Monoclinic In5GaAs6 from first principles

The starting structure is that of InAs (F-43m), with 1/6 of the In replaced by Ga in one ordered arrangement.

GPAW relaxed the cell in PBE, with GPAW's PBE PAW data sets, plane waves to 550 eV, Gaussian smearing of 0.02 eV. A copy was also relaxed with the machine-learned potential PET-OMAD-S.

Computing times, on virtual CPUs of a shared server
Method | k-points | One run
PBE (GPAW) | 3×6×2 | 3.2 min on 2 CPUs
PET-OMAD-S | n/a | under 1 s on 1 CPU
One run is the wall time to compute the 12-atom cell from scratch, at fixed geometry with those k-points, plus any analysis of its bands, orbitals and charges, which differs between methods.

Monoclinic, Pm (No. 6), with a = 7.485 Å, b = 4.317 Å, c = 10.582 Å, β = 90.0°
Ga 1a (0.334, 0, 0.5832)
As 1a (0.001, 0, 0.9964), 1b (0.498, 1/2, 0.0046), 1a (0.653, 0, 0.6639), 1b (0.834, 1/2, 0.3328), 1b (0.179, 1/2, 0.6578), 1a (0.332, 0, 0.3458)
In 1b (0.169, 1/2, 0.9101), 1a (0.664, 0, 0.9166), 1b (0.834, 1/2, 0.5837), 1a (0.003, 0, 0.2489), 1b (0.498, 1/2, 0.2563)

In has 4 As at 2.65 to 2.70 Å; Ga has 4 As at 2.51 to 2.57 Å.

Property | PBE | PET-OMAD-S
Formation energy (eV/atom) | −0.256 | −0.206
Volume per atom (Å³) | 28.49 | 27.32
Bulk modulus (GPa) | n/a | 54

It has no band gap in PBE. The tight-binding model GFN1-xTB has no result, as it failed a test of convergence.

The measured band gap is 0.54 eV at 12 K (Bergstrom, 2010; one of 2 reports; on samples of about this composition whose sites are disordered), while PBE gives 0.00 eV.

At 0 K, PET-OMAD-S finds no imaginary vibration in a supercell of 24 atoms.